Relaxed structures: Sc8AsP5S2

In Sc8AsP5S2, every S atom was replaced by Se or Te. Each began in the structure of Sc8AsP5S2, and the atoms and the lattice relaxed within its symmetry.

Sc8AsP5S2 (Immm), relaxed in HSEsol:
{"group": "Immm", "cell": {"a": 7.428, "b": 7.431, "c": 10.499}, "sites": [["As", "2b", 0, 0.5, 0.5], ["P", "2c", 0, 0, 0.5], ["P", "8k", 0.25, 0.25, 0.25], ["S", "2a", 0, 0, 0], ["S", "2d", 0, 0.5, 0], ["Sc", "4i", 0, 0, 0.2519], ["Sc", "4j", 0, 0.5, 0.2491], ["Sc", "8n", 0.2479, 0.2469, 0.5]]}

Sc8AsP5S2 (Immm), relaxed in HSE06:
{"group": "Immm", "cell": {"a": 7.49, "b": 7.492, "c": 10.585}, "sites": [["As", "2b", 0, 0.5, 0.5], ["P", "2c", 0, 0, 0.5], ["P", "8k", 0.25, 0.25, 0.25], ["S", "2a", 0, 0, 0], ["S", "2d", 0, 0.5, 0], ["Sc", "4i", 0, 0, 0.2522], ["Sc", "4j", 0, 0.5, 0.2493], ["Sc", "8n", 0.2473, 0.2468, 0.5]]}

Sc8AsP5Se2 (Immm), relaxed in PBEsol (doubtful: the result may have an error that comes from the set-up or the analysis):
{"group": "Immm", "cell": {"a": 7.499, "b": 7.511, "c": 10.605}, "sites": [["As", "2c", 0, 0, 0.5], ["P", "2d", 0, 0.5, 0], ["P", "8k", 0.25, 0.25, 0.25], ["Sc", "4i", 0, 0, 0.2522], ["Sc", "4j", 0, 0.5, 0.2449], ["Sc", "8n", 0.2466, 0.2588, 0], ["Se", "2a", 0, 0, 0], ["Se", "2b", 0, 0.5, 0.5]]}

Sc8AsP5Se2 (Immm), relaxed in HSE06:
{"group": "Immm", "cell": {"a": 7.568, "b": 7.582, "c": 10.703}, "sites": [["As", "2d", 0, 0.5, 0], ["P", "2c", 0, 0, 0.5], ["P", "8k", 0.25, 0.25, 0.25], ["Sc", "4i", 0, 0, 0.2556], ["Sc", "4j", 0, 0.5, 0.2472], ["Sc", "8n", 0.2466, 0.2401, 0.5], ["Se", "2a", 0, 0, 0], ["Se", "2b", 0, 0.5, 0.5]]}

Sc8AsP5Te2 (Immm), relaxed in PBEsol (doubtful: the result may have an error that comes from the set-up or the analysis):
{"group": "Immm", "cell": {"a": 7.626, "b": 7.686, "c": 10.818}, "sites": [["As", "2c", 0, 0, 0.5], ["P", "2d", 0, 0.5, 0], ["P", "8k", 0.25, 0.25, 0.25], ["Sc", "4i", 0, 0, 0.2583], ["Sc", "4j", 0, 0.5, 0.2389], ["Sc", "8n", 0.2464, 0.2714, 0], ["Te", "2a", 0, 0, 0], ["Te", "2b", 0, 0.5, 0.5]]}

Sc8AsP5Te2 (Immm), relaxed in HSEsol:
{"group": "Immm", "cell": {"a": 7.634, "b": 7.69, "c": 10.828}, "sites": [["As", "2d", 0, 0.5, 0], ["P", "2c", 0, 0, 0.5], ["P", "8k", 0.25, 0.25, 0.25], ["Sc", "4i", 0, 0, 0.261], ["Sc", "4j", 0, 0.5, 0.2416], ["Sc", "8n", 0.2466, 0.2286, 0.5], ["Te", "2a", 0, 0, 0], ["Te", "2b", 0, 0.5, 0.5]]}

Sc8AsP5Te2 (Immm), relaxed in HSE06:
{"group": "Immm", "cell": {"a": 7.697, "b": 7.754, "c": 10.919}, "sites": [["As", "2d", 0, 0.5, 0], ["P", "2c", 0, 0, 0.5], ["P", "8k", 0.25, 0.25, 0.25], ["Sc", "4i", 0, 0, 0.2612], ["Sc", "4j", 0, 0.5, 0.2415], ["Sc", "8n", 0.2465, 0.2282, 0.5], ["Te", "2a", 0, 0, 0], ["Te", "2b", 0, 0.5, 0.5]]}

Sc8AsP5Se2 (Immm), held on the lattice of Sc8AsP5S2, relaxed in r2SCAN:
{"group": "Immm", "cell": {"a": 7.513, "b": 7.513, "c": 10.617}, "sites": [["As", "2c", 0, 0, 0.5], ["P", "2d", 0, 0.5, 0], ["P", "8k", 0.25, 0.25, 0.25], ["Sc", "4i", 0, 0, 0.2525], ["Sc", "4j", 0, 0.5, 0.2448], ["Sc", "8n", 0.2468, 0.2591, 0], ["Se", "2a", 0, 0, 0], ["Se", "2b", 0, 0.5, 0.5]]}

Sc8AsP5Se2 (Immm), held on the lattice of Sc8AsP5S2, relaxed in PBEsol:
{"group": "Immm", "cell": {"a": 7.42, "b": 7.421, "c": 10.487}, "sites": [["As", "2b", 0, 0.5, 0.5], ["P", "2c", 0, 0, 0.5], ["P", "8k", 0.25, 0.25, 0.25], ["Sc", "4i", 0, 0, 0.2549], ["Sc", "4j", 0, 0.5, 0.252], ["Sc", "8n", 0.2419, 0.2467, 0.5], ["Se", "2a", 0, 0, 0], ["Se", "2d", 0, 0.5, 0]]}

Sc8AsP5Se2 (Immm), held on the lattice of Sc8AsP5S2, relaxed in HSE06:
{"group": "Immm", "cell": {"a": 7.49, "b": 7.492, "c": 10.585}, "sites": [["As", "2b", 0, 0.5, 0.5], ["P", "2c", 0, 0, 0.5], ["P", "8k", 0.25, 0.25, 0.25], ["Sc", "4i", 0, 0, 0.2553], ["Sc", "4j", 0, 0.5, 0.2525], ["Sc", "8n", 0.2408, 0.2467, 0.5], ["Se", "2a", 0, 0, 0], ["Se", "2d", 0, 0.5, 0]]}
